Crystal record: Zr5Li (P4/mmm)

Zr5Li was derived from Zr5Ag (P4/mmm) by replacing Ag by Li.

The geometry is from r2SCAN (our DFT code, 500 eV cutoff) under symmetry constraints. Values from PBEsol (our DFT code) follow a separate relaxation.

Computing times, on virtual CPUs of a shared AMD EPYC server
Method | k-points | One run
r2SCAN (our DFT code) | 11×11×3 | 36 s on 1 CPU
PBEsol (our DFT code) | 11×11×3 | 24 s on 1 CPU
MS-PBEl (VASP) | 11×11×3 | not given
HSE06 (our DFT code) | 9×9×3 | 39 s on 4 CPUs
One run is the wall time to compute the 6-atom cell from scratch, at fixed geometry with those k-points, plus any analysis of its bands, orbitals and charges, which differs between methods.

The plasma energy is the unscreened one, from the bands' slopes on the Fermi surface, which was sampled on a fine grid of its own, and not on the k-mesh. It is not the plasmon's energy, which is shifted by transitions between bands. Among metals that have been measured, Drude fits to optical data mostly come within 10% of such values for simple and noble metals. They are up to about 40% lower for transition metals and their compounds, and lower still for strongly correlated ones. The mean over directions is a root mean square, and can be far from the value in any one direction: here the values in the basal plane and along c differ by a factor of up to 1.6. The resistivity is only the part that phonons cause in a perfect, ordered crystal, by the Boltzmann equation with harmonic phonons and no thermal expansion. In tests, half of 74 compounds measured 1.1 to 2 times r2SCAN's value, or 1.2 to 2.1 times PBEsol's, in part from their defects. A quarter measured more, carbides often several times as much, and a few about a third less than was computed. With a mean free path under about 3 nm a real metal's resistivity begins to saturate. That is left out, and may be why PBEsol puts titanium's and vanadium's about 25% high. Vanadium's is 60% high in r2SCAN, which makes its coupling too strong. The mean over directions is the inverse of the mean conductivity, and is near a polycrystal's value.

The crystal is tetragonal, P4/mmm (No. 123), with a = 3.207 Å, c = 13.098 Å. Its sites are Zr 1a (0, 0, 0), 2g (0, 0, 0.3386), 2h (1/2, 1/2, 0.1740); Li 1d (1/2, 1/2, 1/2).

Formation energy (eV/atom): r2SCAN gives 0.107, PBEsol gives 0.091
Volume per atom (Å³): r2SCAN gives 22.45, PBEsol gives 21.45
Resistivity from phonons at 300 K (mean over directions), in μΩ cm: r2SCAN gives 72.2, PBEsol gives 77.0
Drude plasma energy (mean over directions), in eV: r2SCAN gives 3.95, PBEsol gives 3.91

It has no band gap in r2SCAN, and the states at the Fermi level are mainly Zr d. It has none in HSE06 either.

At 0 K, r2SCAN finds no imaginary vibration in a supercell of 192 atoms, though the machine-learned potential PET-MAD-S 1.6 finds almost no stiffness against one strain. In r2SCAN it is unstable against its elements.